Relaxed structures: SnGe2Si7

In SnGe2Si7, every Sn atom was replaced by C or Pb. Each began in the structure of SnGe2Si7, and the atoms and the lattice relaxed within its symmetry.

SnGe2Si7 (R3m), relaxed in r2SCAN:
{"group": "R3m", "cell": {"a": 3.958, "c": 48.556}, "sites": [["Ge", "3a", 0, 0, 0.1534], ["Ge", "3a", 0, 0, 0.6955], ["Si", "3a", 0, 0, 0.1041], ["Si", "3a", 0, 0, 0.2975], ["Si", "3a", 0, 0, 0.346], ["Si", "3a", 0, 0, 0.503], ["Si", "3a", 0, 0, 0.5515], ["Si", "3a", 0, 0, 0.9002], ["Si", "3a", 0, 0, 0.9488], ["Sn", "3a", 0, 0, 0.7499]]}

SnGe2Si7 (R3m), relaxed in PBEsol:
{"group": "R3m", "cell": {"a": 3.947, "c": 48.462}, "sites": [["Ge", "3a", 0, 0, 0.3047], ["Ge", "3a", 0, 0, 0.8464], ["Si", "3a", 0, 0, 0.0512], ["Si", "3a", 0, 0, 0.0998], ["Si", "3a", 0, 0, 0.4483], ["Si", "3a", 0, 0, 0.4968], ["Si", "3a", 0, 0, 0.6542], ["Si", "3a", 0, 0, 0.7027], ["Si", "3a", 0, 0, 0.8957], ["Sn", "3a", 0, 0, 0.2504]]}

CGe2Si7 (R3m), relaxed in r2SCAN:
{"group": "R3m", "cell": {"a": 3.743, "c": 46.222}, "sites": [["C", "3a", 0, 0, 0.2506], ["Ge", "3a", 0, 0, 0.2942], ["Ge", "3a", 0, 0, 0.854], ["Si", "3a", 0, 0, 0.0488], ["Si", "3a", 0, 0, 0.0997], ["Si", "3a", 0, 0, 0.451], ["Si", "3a", 0, 0, 0.5018], ["Si", "3a", 0, 0, 0.6469], ["Si", "3a", 0, 0, 0.6975], ["Si", "3a", 0, 0, 0.9055]]}

CGe2Si7 (R3m), relaxed in PBEsol:
{"group": "R3m", "cell": {"a": 3.731, "c": 46.216}, "sites": [["C", "3a", 0, 0, 0.7496], ["Ge", "3a", 0, 0, 0.1458], ["Ge", "3a", 0, 0, 0.7061], ["Si", "3a", 0, 0, 0.0943], ["Si", "3a", 0, 0, 0.3025], ["Si", "3a", 0, 0, 0.3531], ["Si", "3a", 0, 0, 0.4983], ["Si", "3a", 0, 0, 0.5489], ["Si", "3a", 0, 0, 0.9003], ["Si", "3a", 0, 0, 0.9511]]}

PbGe2Si7 (R3m), relaxed in r2SCAN:
{"group": "R3m", "cell": {"a": 3.972, "c": 48.94}, "sites": [["Ge", "3a", 0, 0, 0.1545], ["Ge", "3a", 0, 0, 0.694], ["Pb", "3a", 0, 0, 0.7494], ["Si", "3a", 0, 0, 0.1057], ["Si", "3a", 0, 0, 0.2968], ["Si", "3a", 0, 0, 0.345], ["Si", "3a", 0, 0, 0.5038], ["Si", "3a", 0, 0, 0.552], ["Si", "3a", 0, 0, 0.9003], ["Si", "3a", 0, 0, 0.9485]]}

PbGe2Si7 (R3m), relaxed in PBEsol:
{"group": "R3m", "cell": {"a": 3.957, "c": 48.916}, "sites": [["Ge", "3a", 0, 0, 0.3064], ["Ge", "3a", 0, 0, 0.8451], ["Pb", "3a", 0, 0, 0.2512], ["Si", "3a", 0, 0, 0.0515], ["Si", "3a", 0, 0, 0.0996], ["Si", "3a", 0, 0, 0.4477], ["Si", "3a", 0, 0, 0.4957], ["Si", "3a", 0, 0, 0.6554], ["Si", "3a", 0, 0, 0.7035], ["Si", "3a", 0, 0, 0.8938]]}
